SrTaNb2O6 (Amm2)

This crystal was modelled from BaTaNb2O6 (Cm; itself made from BaNb3O6 by substitution) by replacing Ba by Sr.

Method
PBEsol: plane-wave DFT (GPAW), gave the structure
LAK: meta-GGA DFT (VASP), at the PBEsol geometry

Computing times, on virtual CPUs of a shared server
Method | k-points | One run
PBEsol (GPAW) | 6×6×11 | 3.9 min on 8 CPUs
LAK (VASP) | 6×6×11 | not given
One run is the wall time to compute the 10-atom cell from scratch, at fixed geometry with those k-points, plus any analysis of its bands, orbitals and charges, which differs between methods.

The density of states is a broadened average over interpolated bands, and can be 20% or more from the value at the Fermi level itself.

Properties
Method | Formation energy (eV/atom) | Volume per atom (Å³) | Density of states at E_F (states/eV per atom)
PBEsol | −2.380 | 12.54 | 0.32
LAK | n/a | n/a | 0.25

It has no band gap in PBEsol, and the states at the Fermi level are mainly Nb d and Ta d. The machine-learned potential MACE-MPA-0 has no result, as it relaxes the parent to another structure.

Structure
data_SrTaNb2O6
_symmetry_space_group_name_H-M 'Amm2'
_symmetry_Int_Tables_number 38
_cell_length_a 2.918
_cell_length_b 11.713
_cell_length_c 7.335
_cell_angle_alpha 90
_cell_angle_beta 90
_cell_angle_gamma 90
loop_
_atom_site_label
_atom_site_fract_x
_atom_site_fract_y
_atom_site_fract_z
O1 0 0.3908 0.1521
O2 0.5 0.107 0.3185
O3 0.5 0.3181 0.4836
Nb1 0.5 0.2622 0.2341
Sr1 0 0 0.0972
Ta1 0.5 0 0.5261